Computed properties of LiRhSi2 (P4/nmm)

LiRhSi2 was derived from MgRhSi2 (P21/m) by replacing Mg by Zn, then replacing Zn by Li.

Method
The geometry is from r2SCAN (our DFT code, 500 eV cutoff) under symmetry constraints. Values from the hybrid HSE06 (our DFT code), PBEsol (our DFT code) and the machine-learned potential SevenNet-l3i5 follow a separate relaxation.

Computing times, on virtual CPUs of a shared AMD EPYC server
Method | k-points | One run
r2SCAN (our DFT code) | 11×11×4 | 41 s on 1 CPU
PBEsol (our DFT code) | 11×11×4 | 24 s on 1 CPU
v2-sregTM (VASP) | 11×11×4 | not given
r2SCAN+SOC (our DFT code) | 11×11×4 | 61 s on 1 CPU
HSE06 (our DFT code) | 9×9×3 | 45 s on 2 CPUs
SevenNet-l3i5 | n/a | under 1 s on 1 CPU
PBEsol+DMFT (w2dynamics) | 12×12×4 | not given
One run is the wall time to compute the 8-atom cell from scratch, at fixed geometry with those k-points, plus any analysis of its bands, orbitals and charges, which differs between methods. DMFT's k-points and times are for primitive cells, which can have fewer atoms, and one run covers its bands and all the iterations of its loop.

A machine-learned potential finds that this structure, once disturbed, distorts and gains at least 42 meV per atom. HSE06 tends to make a metal's bands too wide and its moments too large, so a GGA is often nearer to measurement. The density of states is a broadened average over interpolated bands, and can be 20% or more from the value at the Fermi level itself.

Structure
The crystal is tetragonal (P4/nmm). Its primitive cell in POSCAR format:
LiRhSi2
1.0
0 0 3.5509
3.5509 0 0
0 9.1969 0
Li Si Rh
2 4 2
Direct
0.25 0.75 0.2178
0.75 0.25 0.7822
0.25 0.75 0.9401
0.75 0.25 0.0599
0.75 0.75 0.5
0.25 0.25 0.5
0.25 0.75 0.6687
0.75 0.25 0.3313

Properties
Formation energy (eV/atom): r2SCAN gives −0.418, HSE06 gives −0.494, PBEsol gives −0.459, SevenNet-l3i5 gives −0.443
Volume per atom (Å³): r2SCAN gives 14.50, HSE06 gives 14.31, PBEsol gives 14.29, SevenNet-l3i5 gives 13.99
Density of states at E_F (states/eV per atom): r2SCAN gives 0.25, HSE06 gives 0.21, PBEsol gives 0.27
Highest phonon at Γ (cm⁻¹): PBEsol gives 466, SevenNet-l3i5 gives 393

It has no band gap in r2SCAN, and the states at the Fermi level are mainly Si p and Rh d. It has none in HSE06 either. Dynamical mean-field theory (PBEsol+DMFT in w2dynamics; U = 4.5 eV and J = 0.67 eV on Rh d) describes the paramagnet at 600 K. Such results depend on U and J. The paramagnet is a Fermi liquid. It has a mass enhancement of 1.0 and no large unscreened d moment.

Stability
At 0 K, PBEsol finds it unstable against strain.